Relaxed structures: Sc2Ni6Ge

In Sc2Ni6Ge, a fraction x of the Ni atoms was replaced by Cu. Every composition used one cell of 9 atoms with 6 of these sites, and the atoms and the lattice relaxed.

Sc2Ni6Ge (C2/m), relaxed in PBEsol (GPAW):
{"group": "C2/m", "cell": {"a": 8.507, "b": 5.058, "c": 5.577, "beta": 102.59}, "sites": [["Ge", "2a", 0, 0, 0], ["Ni", "4i", 0.1284, 0, 0.6826], ["Ni", "8j", 0.1287, 0.2638, 0.3339], ["Sc", "4i", 0.1482, 0.5, 0.8487]]}

Sc2CuNi5Ge (Cm), relaxed in PBEsol (GPAW):
{"group": "Cm", "cell": {"a": 8.52, "b": 5.089, "c": 5.621, "beta": 102.64}, "sites": [["Cu", "2a", 0.1272, 0, 0.6739], ["Ge", "2a", 0.4969, 0.5, 0.0018], ["Ni", "2a", 0.3695, 0.5, 0.3171], ["Ni", "4b", 0.1291, 0.2648, 0.3283], ["Ni", "4b", 0.3723, 0.2373, 0.6652], ["Sc", "2a", 0.1485, 0.5, 0.8581], ["Sc", "2a", 0.3551, 0, 0.1621]]}

Sc2Cu4Ni2Ge (C2/m), relaxed in PBEsol (GPAW):
{"group": "C2/m", "cell": {"a": 8.562, "b": 5.057, "c": 5.776, "beta": 99.25}, "sites": [["Cu", "8j", 0.1125, 0.261, 0.3623], ["Ge", "2a", 0, 0, 0], ["Ni", "4i", 0.1514, 0, 0.7112], ["Sc", "4i", 0.1595, 0.5, 0.8587]]}

Sc2Cu5NiGe (Cm), relaxed in PBEsol (GPAW):
{"group": "Cm", "cell": {"a": 8.546, "b": 5.134, "c": 5.803, "beta": 99.81}, "sites": [["Cu", "2a", 0.1472, 0, 0.6977], ["Cu", "4b", 0.1136, 0.2656, 0.3574], ["Cu", "4b", 0.3863, 0.2379, 0.6374], ["Ge", "2a", 0.4992, 0.5, 0.9995], ["Ni", "2a", 0.3522, 0.5, 0.2911], ["Sc", "2a", 0.1598, 0.5, 0.87], ["Sc", "2a", 0.3417, 0, 0.1523]]}

Sc2Cu6Ge (C2/m), relaxed in PBEsol (GPAW):
{"group": "C2/m", "cell": {"a": 8.506, "b": 5.212, "c": 5.82, "beta": 99.14}, "sites": [["Cu", "4i", 0.146, 0, 0.694], ["Cu", "8j", 0.1124, 0.2672, 0.3575], ["Ge", "2a", 0, 0, 0], ["Sc", "4i", 0.1592, 0.5, 0.8567]]}
